Relaxed structures: Al4SiO8

In Al4SiO8, every Al atom was replaced by Sc, Y or In. Each began in the structure of Al4SiO8, and the atoms and the lattice relaxed within its symmetry.

Al4SiO8 (C2/m), relaxed in r2SCAN (VASP):
{"group": "C2/m", "cell": {"a": 11.765, "b": 2.855, "c": 9.033, "beta": 125.53}, "sites": [["Al", "4i", 0.039, 0.5, 0.7196], ["Al", "4i", 0.2415, 0, 0.6397], ["O", "4i", 0.0575, 0.5, 0.9272], ["O", "4i", 0.1116, 0, 0.6971], ["O", "4i", 0.1443, 0.5, 0.4609], ["O", "4i", 0.1577, 0, 0.2119], ["Si", "2a", 0, 0, 0]]}

Sc4SiO8 (C2/m), unstable to distortion according to a learned potential, relaxed in r2SCAN (VASP):
{"group": "C2/m", "cell": {"a": 12.681, "b": 3.078, "c": 9.458, "beta": 126.57}, "sites": [["O", "4i", 0.0873, 0, 0.2212], ["O", "4i", 0.0996, 0.5, 0.0139], ["O", "4i", 0.1212, 0, 0.7282], ["O", "4i", 0.1548, 0.5, 0.4971], ["Sc", "4i", 0.0304, 0.5, 0.7424], ["Sc", "4i", 0.2493, 0.5, 0.3337], ["Si", "2a", 0, 0, 0]]}

Sc4SiO8 (C2/m), unstable to distortion according to a learned potential, relaxed in PBEsol (VASP):
{"group": "C2/m", "cell": {"a": 12.605, "b": 3.064, "c": 9.425, "beta": 126.43}, "sites": [["O", "4i", 0.0885, 0, 0.2232], ["O", "4i", 0.1, 0.5, 0.0131], ["O", "4i", 0.1213, 0, 0.7279], ["O", "4i", 0.1547, 0.5, 0.4967], ["Sc", "4i", 0.0302, 0.5, 0.7418], ["Sc", "4i", 0.2495, 0.5, 0.3345], ["Si", "2a", 0, 0, 0]]}

Y4SiO8 (C2/m), unstable to distortion according to a learned potential, relaxed in PBEsol (VASP):
{"group": "C2/m", "cell": {"a": 13.629, "b": 3.311, "c": 9.785, "beta": 127.6}, "sites": [["O", "4i", 0.0799, 0, 0.2142], ["O", "4i", 0.0972, 0.5, 0.0203], ["O", "4i", 0.1233, 0, 0.7281], ["O", "4i", 0.1585, 0.5, 0.4942], ["Si", "2a", 0, 0, 0], ["Y", "4i", 0.0344, 0.5, 0.7448], ["Y", "4i", 0.2437, 0.5, 0.3284]]}

In4SiO8 (C2/m), unstable to distortion according to a learned potential, relaxed in PBEsol (VASP):
{"group": "C2/m", "cell": {"a": 13.186, "b": 3.185, "c": 10.084, "beta": 127.17}, "sites": [["In", "4i", 0.0432, 0.5, 0.7425], ["In", "4i", 0.2475, 0, 0.6478], ["O", "4i", 0.0713, 0.5, 0.9662], ["O", "4i", 0.1225, 0, 0.2071], ["O", "4i", 0.1278, 0, 0.7204], ["O", "4i", 0.1468, 0.5, 0.4681], ["Si", "2a", 0, 0, 0]]}
